Crystal record: Ti2Pt3Ni3 (Pmmm)

The starting structure is a calculated one from the Alexandria database (agm005573742).

How was it computed?
We optimised the atoms and lattice with plane-wave r2SCAN in VASP, keeping the symmetry. We then ran the hybrid HSE06 (VASP) and M11-L (VASP) on the result. For comparison we relaxed it with the machine-learned potential PET-OMat-S.

Computing times, on virtual CPUs of a shared Intel Xeon server
Method | k-points | One run
r2SCAN (VASP) | 9×9×5 | not given
r2SCAN (GPAW) | 9×9×5 | 6.6 min on 8 CPUs
LAK (VASP) | 9×9×5 | not given
M11-L (VASP) | 9×9×5 | not given
HSE06 (VASP) | 8×8×4 | not given
PET-OMat-S | n/a | under 1 s on 1 CPU
One run is the wall time to compute the 8-atom cell from scratch, at fixed geometry with those k-points, plus any analysis of its bands, orbitals and charges, which differs between methods. HSE06 (VASP) takes its exact exchange from every second k-point along each axis.

The properties listed below are for a state with no moment on Ni. HSE06 tends to make a metal's bands too wide and its moments too large, so a GGA is often nearer to measurement. M11-L is a meta-GGA of the Minnesota family, with one local exchange at short range and another at long range. The density of states is a broadened average over interpolated bands, and can be 20% or more from the value at the Fermi level itself. The k-mesh alone can make changes of about 3% in the density of states, so its trend here is hardly resolved. A review of the runs doubts the density of states, as the average over energy may be far from the value at the Fermi level itself, and can even change the other way.

Where are the atoms?
{"space_group": "Pmmm (No. 47)", "abc_angstrom": [3.716, 3.796, 7.563], "angles": [90, 90, 90], "sites": [["Ti", "2q", 0, 0, 0.2418], ["Ni", "1b", 0.5, 0, 0], ["Ni", "1e", 0, 0.5, 0], ["Ni", "1g", 0, 0.5, 0.5], ["Pt", "1d", 0.5, 0, 0.5], ["Pt", "2t", 0.5, 0.5, 0.2407]]}

What does the calculation predict?
Property | Method and value
Formation energy (eV/atom) | r2SCAN gives −0.747, PET-OMat-S gives −0.709
Volume per atom (Å³) | r2SCAN gives 13.34, PET-OMat-S gives 13.58
Bulk modulus (GPa) | PET-OMat-S gives 211
Density of states at E_F (states/eV per atom) | r2SCAN gives 0.30, HSE06 gives 0.15, M11-L gives 0.69

It has no band gap in r2SCAN, and the states at the Fermi level are mainly Ti d and Ni d. It has none in HSE06 either.

What is known of its stability?
At 0 K, PET-OMat-S finds no imaginary vibration in a supercell of 32 atoms.